Relaxed structures: CsF

In CsF, every Cs atom was replaced by Na, K or Rb. Each began in the structure of CsF, and the atoms and the lattice relaxed within its symmetry.

CsF (Fm-3m), relaxed in SCAN (VASP):
{"group": "Fm-3m", "cell": {"a": 5.99}, "sites": [["Cs", "4a", 0, 0, 0], ["F", "4b", 0, 0, 0.5]]}

RbF (Fm-3m), relaxed in SCAN (VASP):
{"group": "Fm-3m", "cell": {"a": 5.611}, "sites": [["F", "4b", 0, 0, 0.5], ["Rb", "4a", 0, 0, 0]]}

RbF (Fm-3m), held on the lattice of CsF, relaxed in PBEsol (VASP):
{"group": "Fm-3m", "cell": {"a": 5.957}, "sites": [["F", "4b", 0, 0, 0.5], ["Rb", "4a", 0, 0, 0]]}
